Magnetic moments of Li2ZnV2O7 (P-421m)

The starting structure is that of Na2ZnV2O7 (P-421m), with Na replaced by Li.

VASP relaxed the atoms and the lattice in PBE+U, with PBE PAW potentials (Li_sv, O, V_pv, Zn), a 520 eV cutoff, Gaussian smearing of 0.05 eV, U = 3.25 eV on V d and 3×3×4 k-points along the computed cell's own vectors. r2SCAN was run once at that geometry, with no U, from the same starting spins. The spins are collinear and spin–orbit coupling is left out, so no moment has an orbital part. An atom's moment is the part within a sphere round it, so the atoms' moments needn't add up to the cell's.

Computing times, on virtual CPUs of a shared server
Method | k-points | Work | Runs | Total CPU time
PBE+U (VASP) | 3×3×4 | 1 cell of 24 atoms, relaxed | 4 | 64 min
r2SCAN (VASP) | 3×3×4 | 1 cell of 24 atoms, fixed geometry | 1 | 43 min
A total includes any relaxation, mostly from another method's geometry, and further runs for band edges, spin states, other properties or references, whose cells and meshes can differ.

The PBE+U formation energy is against the pure elements, each relaxed by the same method but with no U on V. It includes the fitted corrections of Wang et al. (2021) that the Materials Project uses: −0.687 eV for each O and −1.700 eV for each V. In a test on known compounds, such values lay typically 0.05 eV per atom from measured enthalpies, and over 0.18 in one case of ten. It doesn't show whether the crystal is stable against other compounds.

The crystal is tetragonal (P-421m). Its 24-atom cell in JSON:
{"lattice_angstrom": [[8.397, 0.0, 0.0], [0.0, 8.397, 0.0], [0.0, 0.0, 5.3695]], "species": ["Li", "Li", "Li", "Li", "O", "O", "O", "O", "O", "O", "O", "O", "O", "O", "O", "O", "O", "O", "V", "V", "V", "V", "Zn", "Zn"], "fractional": [[0.2294, 0.2706, 0.4523], [0.2706, 0.7706, 0.5477], [0.7294, 0.2294, 0.5477], [0.7706, 0.7294, 0.4523], [0.6797, 0.8203, 0.7353], [0.0, 0.5, 0.9033], [0.8268, 0.8997, 0.1942], [0.3997, 0.3268, 0.1942], [0.1797, 0.6797, 0.2647], [0.1732, 0.1003, 0.1942], [0.8203, 0.3203, 0.2647], [0.5, 0.0, 0.0967], [0.6003, 0.6732, 0.1942], [0.6732, 0.3997, 0.8058], [0.8997, 0.1732, 0.8058], [0.3203, 0.1797, 0.7353], [0.3268, 0.6003, 0.8058], [0.1003, 0.8268, 0.8058], [0.1503, 0.6503, 0.9595], [0.6503, 0.8497, 0.0405], [0.3497, 0.1503, 0.0405], [0.8497, 0.3497, 0.9595], [0.0, 0.0, 0.0], [0.5, 0.5, 0.0]]}

Spin moments in μB, in the same order of atoms:
PBE+U: 0.00 0.00 0.00 0.00 0.00 0.00 0.00 0.00 0.00 0.00 0.00 0.00 0.00 0.00 0.00 0.00 0.00 0.00 0.00 0.00 0.00 0.00 0.00 0.00
r2SCAN: 0.00 0.00 0.00 0.00 0.00 0.00 0.00 0.00 0.00 0.00 0.00 0.00 0.00 0.00 0.00 0.00 0.00 0.00 0.00 0.00 0.00 0.00 0.00 0.00

Property | Method and value
Net spin moment of the 24-atom cell | PBE+U gives 0.00 μB, r2SCAN gives 0.00 μB
Formation energy | PBE+U gives −2.272 eV/atom
Volume | PBE+U gives 15.77 Å³ per atom

In PBE+U the state given has no atom with a moment of 0.1 μB or more, and a gap at the computed k-points. Its spins started with sizes of 3 μB on V. The crystal was first relaxed from a start with parallel spins, and two other patterns of signs were then tried at that geometry. Both ended with much the same moments as the first. An order that wasn't tried may lie lower. The relaxation kept the symmetry of the atoms and their starting spins. Any distortions of under 0.02 Å were then averaged out.